Relaxed structures: Mg3ZnAl3Ge2

Films of Mg3ZnAl3Ge2 with (10-10) faces were cut to different thicknesses. Each has the bulk's composition, and bare surfaces. Indices refer to the conventional cell of the ordered crystal (P-62m). The in-plane lattice was held at the bulk's, and all atoms relaxed.

Mg3ZnAl3Ge2 (P-62m), relaxed in r2SCAN:
{"group": "P-62m", "cell": {"a": 6.726, "c": 4.101}, "sites": [["Al", "3g", 0, 0.7556, 0.5], ["Ge", "2d", "1/3", "2/3", 0.5], ["Mg", "3f", 0, 0.4089, 0], ["Zn", "1a", 0, 0, 0]]}

Mg3ZnAl3Ge2 (P-62m), relaxed in PBEsol:
{"group": "P-62m", "cell": {"a": 6.731, "c": 4.098}, "sites": [["Al", "3g", 0, 0.7557, 0.5], ["Ge", "2d", "1/3", "2/3", 0.5], ["Mg", "3f", 0, 0.4093, 0], ["Zn", "1a", 0, 0, 0]]}

Mg3ZnAl3Ge2 (P-62m), relaxed in r2SCAN+rVV10:
{"group": "P-62m", "cell": {"a": 6.714, "c": 4.09}, "sites": [["Al", "3g", 0, 0.7556, 0.5], ["Ge", "2d", "1/3", "2/3", 0.5], ["Mg", "3f", 0, 0.409, 0], ["Zn", "1a", 0, 0, 0]]}

The (10-10) surface of Mg3ZnAl3Ge2 (P-62m), 5.8 Å film, relaxed in r2SCAN:
9
Lattice="6.7258 0 0 0 4.1013 0 0 0 17.775" pbc="T T F"
Mg 1.819 0 6.626
Ge 0.045 2.051 6.779
Al 4.27 2.051 7.469
Zn 3.408 0 8.887
Mg 6.211 0 8.887
Al 1.654 2.051 8.887
Al 4.27 2.051 10.306
Ge 0.045 2.051 10.996
Mg 1.819 0 11.149

The (10-10) surface of Mg3ZnAl3Ge2 (P-62m), 5.8 Å film, relaxed in PBEsol:
9
Lattice="6.7306 0 0 0 4.0987 0 0 0 17.775" pbc="T T F"
Mg 1.842 0 6.618
Ge 0.045 2.049 6.779
Al 4.262 2.049 7.454
Zn 3.403 0 8.887
Mg 6.203 0 8.887
Al 1.653 2.049 8.887
Al 4.262 2.049 10.321
Ge 0.045 2.049 10.995
Mg 1.842 0 11.157

The (10-10) surface of Mg3ZnAl3Ge2 (P-62m), 5.8 Å film, relaxed in r2SCAN+rVV10:
9
Lattice="6.7139 0 0 0 4.09 0 0 0 17.775" pbc="T T F"
Mg 1.821 0 6.619
Ge 0.043 2.045 6.784
Al 4.259 2.045 7.465
Zn 3.399 0 8.887
Mg 6.199 0 8.887
Al 1.653 2.045 8.887
Al 4.259 2.045 10.31
Ge 0.043 2.045 10.991
Mg 1.821 0 11.156

The (10-10) surface of Mg3ZnAl3Ge2 (P-62m), 11.7 Å film, relaxed in r2SCAN:
18
Lattice="6.7258 0 0 0 4.1013 0 0 0 23.6147" pbc="T T F"
Mg 1.763 0 6.717
Ge 0.013 2.051 6.938
Al 4.224 2.051 7.486
Zn 3.39 0 8.899
Mg 6.154 0 8.874
Al 1.7 2.051 8.909
Al 4.248 2.051 10.3
Ge 0.044 2.051 10.897
Mg 2.005 0 11.307
Mg 5.368 0 12.308
Ge 3.407 2.051 12.718
Al 0.885 2.051 13.314
Zn 0.027 0 14.716
Mg 2.791 0 14.741
Al 5.063 2.051 14.706
Al 0.861 2.051 16.129
Ge 3.376 2.051 16.677
Mg 5.126 0 16.897

The (10-10) surface of Mg3ZnAl3Ge2 (P-62m), 11.7 Å film, relaxed in PBEsol:
18
Lattice="6.7306 0 0 0 4.0987 0 0 0 23.6147" pbc="T T F"
Mg 1.793 0 6.697
Ge 0.022 2.049 6.924
Al 4.224 2.049 7.464
Zn 3.394 0 8.896
Mg 6.16 0 8.871
Al 1.695 2.049 8.914
Al 4.243 2.049 10.291
Ge 0.031 2.049 10.898
Mg 1.994 0 11.299
Mg 5.359 0 12.316
Ge 3.396 2.049 12.716
Al 0.878 2.049 13.324
Zn 0.029 0 14.719
Mg 2.795 0 14.744
Al 5.06 2.049 14.701
Al 0.859 2.049 16.151
Ge 3.387 2.049 16.69
Mg 5.159 0 16.918

The (10-10) surface of Mg3ZnAl3Ge2 (P-62m), 11.7 Å film, relaxed in r2SCAN+rVV10:
18
Lattice="6.7139 0 0 0 4.09 0 0 0 23.6147" pbc="T T F"
Mg 1.767 0 6.713
Ge 0.012 2.045 6.946
Al 4.213 2.045 7.481
Zn 3.383 0 8.904
Mg 6.143 0 8.878
Al 1.698 2.045 8.913
Al 4.239 2.045 10.3
Ge 0.043 2.045 10.898
Mg 2.001 0 11.308
Mg 5.358 0 12.307
Ge 3.4 2.045 12.717
Al 0.882 2.045 13.315
Zn 0.026 0 14.711
Mg 2.786 0 14.737
Al 5.055 2.045 14.702
Al 0.856 2.045 16.134
Ge 3.369 2.045 16.669
Mg 5.124 0 16.902

The (10-10) surface of Mg3ZnAl3Ge2 (P-62m), 17.5 Å film, relaxed in r2SCAN:
27
Lattice="6.7258 0 0 0 4.1013 0 0 0 29.4545" pbc="T T F"
Mg 1.79 0 6.718
Ge 0.019 2.051 6.957
Al 4.223 2.051 7.471
Zn 3.403 0 8.924
Mg 6.158 0 8.87
Al 1.714 2.051 8.918
Al 4.245 2.051 10.319
Ge 0.042 2.051 10.896
Mg 1.996 0 11.294
Mg 5.352 0 12.308
Ge 3.356 2.051 12.781
Al 0.82 2.051 13.329
Mg 2.731 0 14.727
Zn 6.69 0 14.727
Al 5.055 2.051 14.727
Al 0.82 2.051 16.125
Ge 3.356 2.051 16.674
Mg 5.352 0 17.147
Mg 1.996 0 18.161
Ge 0.042 2.051 18.559
Al 4.245 2.051 19.135
Zn 3.403 0 20.531
Al 1.714 2.051 20.536
Mg 6.158 0 20.585
Al 4.223 2.051 21.984
Ge 0.019 2.051 22.497
Mg 1.79 0 22.736

The (10-10) surface of Mg3ZnAl3Ge2 (P-62m), 17.5 Å film, relaxed in PBEsol:
27
Lattice="6.7306 0 0 0 4.0987 0 0 0 29.4545" pbc="T T F"
Mg 1.828 0 6.689
Ge 0.029 2.049 6.939
Al 4.219 2.049 7.437
Zn 3.405 0 8.911
Mg 6.163 0 8.867
Al 1.714 2.049 8.919
Al 4.235 2.049 10.304
Ge 0.028 2.049 10.884
Mg 1.988 0 11.286
Mg 5.349 0 12.313
Ge 3.355 2.049 12.77
Al 0.819 2.049 13.319
Mg 2.741 0 14.727
Zn 6.704 0 14.727
Al 5.056 2.049 14.727
Al 0.819 2.049 16.135
Ge 3.355 2.049 16.684
Mg 5.349 0 17.141
Mg 1.988 0 18.168
Ge 0.028 2.049 18.57
Al 4.235 2.049 19.151
Zn 3.405 0 20.544
Al 1.714 2.049 20.536
Mg 6.163 0 20.587
Al 4.219 2.049 22.017
Ge 0.029 2.049 22.516
Mg 1.828 0 22.765

The (10-10) surface of Mg3ZnAl3Ge2 (P-62m), 17.5 Å film, relaxed in r2SCAN+rVV10:
27
Lattice="6.7139 0 0 0 4.09 0 0 0 29.4545" pbc="T T F"
Mg 1.795 0 6.721
Ge 0.018 2.045 6.97
Al 4.211 2.045 7.474
Zn 3.395 0 8.935
Mg 6.146 0 8.883
Al 1.712 2.045 8.928
Al 4.236 2.045 10.325
Ge 0.041 2.045 10.901
Mg 1.993 0 11.301
Mg 5.341 0 12.312
Ge 3.35 2.045 12.784
Al 0.819 2.045 13.331
Mg 2.728 0 14.727
Zn 6.679 0 14.727
Al 5.047 2.045 14.727
Al 0.819 2.045 16.124
Ge 3.35 2.045 16.671
Mg 5.341 0 17.142
Mg 1.993 0 18.153
Ge 0.041 2.045 18.554
Al 4.236 2.045 19.129
Zn 3.395 0 20.519
Al 1.712 2.045 20.527
Mg 6.146 0 20.572
Al 4.211 2.045 21.981
Ge 0.018 2.045 22.485
Mg 1.795 0 22.733
